Relaxed structures: Pt3Au

In Pt3Au, every Au atom was replaced by Zn, Rh or Cd. Each began in the structure of Pt3Au, and the atoms and the lattice relaxed within its symmetry.

Pt3Au (P-6m2), relaxed in r2SCAN (our DFT code):
{"group": "P-6m2", "cell": {"a": 2.775, "c": 9.509}, "sites": [["Au", "1f", "2/3", "1/3", 0.5], ["Pt", "1a", 0, 0, 0], ["Pt", "2h", "1/3", "2/3", 0.2453]]}

Pt3Au (P-6m2), relaxed in PBEsol (our DFT code):
{"group": "P-6m2", "cell": {"a": 2.763, "c": 9.394}, "sites": [["Au", "1f", "2/3", "1/3", 0.5], ["Pt", "1a", 0, 0, 0], ["Pt", "2h", "1/3", "2/3", 0.2457]]}

Pt3Au (P-6m2), relaxed in LDA (GPAW):
{"group": "P-6m2", "cell": {"a": 2.753, "c": 9.304}, "sites": [["Au", "1f", "2/3", "1/3", 0.5], ["Pt", "1a", 0, 0, 0], ["Pt", "2h", "1/3", "2/3", 0.2445]]}

Pt3Au (P-6m2), relaxed in r2SCAN+rVV10 (VASP):
{"group": "P-6m2", "cell": {"a": 2.771, "c": 9.478}, "sites": [["Au", "1f", "2/3", "1/3", 0.5], ["Pt", "1a", 0, 0, 0], ["Pt", "2h", "1/3", "2/3", 0.2456]]}

Pt3Zn (P-6m2), relaxed in r2SCAN (our DFT code):
{"group": "P-6m2", "cell": {"a": 2.772, "c": 8.918}, "sites": [["Pt", "1a", 0, 0, 0], ["Pt", "2h", "1/3", "2/3", 0.2689], ["Zn", "1f", "2/3", "1/3", 0.5]]}

Pt3Zn (P-6m2), relaxed in PBEsol (our DFT code):
{"group": "P-6m2", "cell": {"a": 2.757, "c": 8.872}, "sites": [["Pt", "1a", 0, 0, 0], ["Pt", "2h", "1/3", "2/3", 0.2671], ["Zn", "1f", "2/3", "1/3", 0.5]]}

Pt3Zn (P-6m2), relaxed in LDA (GPAW):
{"group": "P-6m2", "cell": {"a": 2.738, "c": 8.769}, "sites": [["Pt", "1a", 0, 0, 0], ["Pt", "2h", "1/3", "2/3", 0.2676], ["Zn", "1f", "2/3", "1/3", 0.5]]}

Pt3Zn (P-6m2), relaxed in r2SCAN+rVV10 (VASP):
{"group": "P-6m2", "cell": {"a": 2.768, "c": 8.905}, "sites": [["Pt", "1a", 0, 0, 0], ["Pt", "2h", "1/3", "2/3", 0.2684], ["Zn", "1f", "2/3", "1/3", 0.5]]}

Pt3Rh (P-6m2), relaxed in r2SCAN (our DFT code):
{"group": "P-6m2", "cell": {"a": 2.751, "c": 9.124}, "sites": [["Pt", "1a", 0, 0, 0], ["Pt", "2h", "1/3", "2/3", 0.2567], ["Rh", "1f", "2/3", "1/3", 0.5]]}

Pt3Rh (P-6m2), relaxed in PBEsol (our DFT code):
{"group": "P-6m2", "cell": {"a": 2.739, "c": 9.053}, "sites": [["Pt", "1a", 0, 0, 0], ["Pt", "2h", "1/3", "2/3", 0.2564], ["Rh", "1f", "2/3", "1/3", 0.5]]}

Pt3Rh (P-6m2), relaxed in LDA (GPAW):
{"group": "P-6m2", "cell": {"a": 2.72, "c": 8.993}, "sites": [["Pt", "1a", 0, 0, 0], ["Pt", "2h", "1/3", "2/3", 0.256], ["Rh", "1f", "2/3", "1/3", 0.5]]}

Pt3Rh (P-6m2), relaxed in r2SCAN+rVV10 (VASP):
{"group": "P-6m2", "cell": {"a": 2.749, "c": 9.102}, "sites": [["Pt", "1a", 0, 0, 0], ["Pt", "2h", "1/3", "2/3", 0.2566], ["Rh", "1f", "2/3", "1/3", 0.5]]}

Pt3Cd (P-6m2), relaxed in PBEsol (our DFT code):
{"group": "P-6m2", "cell": {"a": 2.805, "c": 9.248}, "sites": [["Cd", "1f", "2/3", "1/3", 0.5], ["Pt", "1a", 0, 0, 0], ["Pt", "2h", "1/3", "2/3", 0.25]]}

Pt3Cd (P-6m2), relaxed in LDA (GPAW):
{"group": "P-6m2", "cell": {"a": 2.784, "c": 9.148}, "sites": [["Cd", "1f", "2/3", "1/3", 0.5], ["Pt", "1a", 0, 0, 0], ["Pt", "2h", "1/3", "2/3", 0.2501]]}

Pt3Cd (P-6m2), relaxed in r2SCAN+rVV10 (VASP):
{"group": "P-6m2", "cell": {"a": 2.818, "c": 9.298}, "sites": [["Cd", "1f", "2/3", "1/3", 0.5], ["Pt", "1a", 0, 0, 0], ["Pt", "2h", "1/3", "2/3", 0.2503]]}

Pt3Rh (P-6m2), held on the lattice of Pt3Au, spin-polarized, relaxed in r2SCAN (our DFT code):
{"group": "P-6m2", "cell": {"a": 2.775, "c": 9.508}, "sites": [["Pt", "1a", 0, 0, 0], ["Pt", "2h", "1/3", "2/3", 0.2584], ["Rh", "1f", "2/3", "1/3", 0.5]]}

Pt3Rh (P-6m2), held on the lattice of Pt3Au, spin-polarized, relaxed in PBEsol (our DFT code):
{"group": "P-6m2", "cell": {"a": 2.763, "c": 9.394}, "sites": [["Pt", "1a", 0, 0, 0], ["Pt", "2h", "1/3", "2/3", 0.2574], ["Rh", "1f", "2/3", "1/3", 0.5]]}

Pt3Rh (P-6m2), held on the lattice of Pt3Au, spin-polarized, relaxed in LDA (GPAW):
{"group": "P-6m2", "cell": {"a": 2.753, "c": 9.303}, "sites": [["Pt", "1a", 0, 0, 0], ["Pt", "2h", "1/3", "2/3", 0.2569], ["Rh", "1f", "2/3", "1/3", 0.5]]}

Pt3Rh (P-6m2), held on the lattice of Pt3Au, spin-polarized, relaxed in r2SCAN+rVV10 (VASP):
{"group": "P-6m2", "cell": {"a": 2.771, "c": 9.478}, "sites": [["Pt", "1a", 0, 0, 0], ["Pt", "2h", "1/3", "2/3", 0.2581], ["Rh", "1f", "2/3", "1/3", 0.5]]}
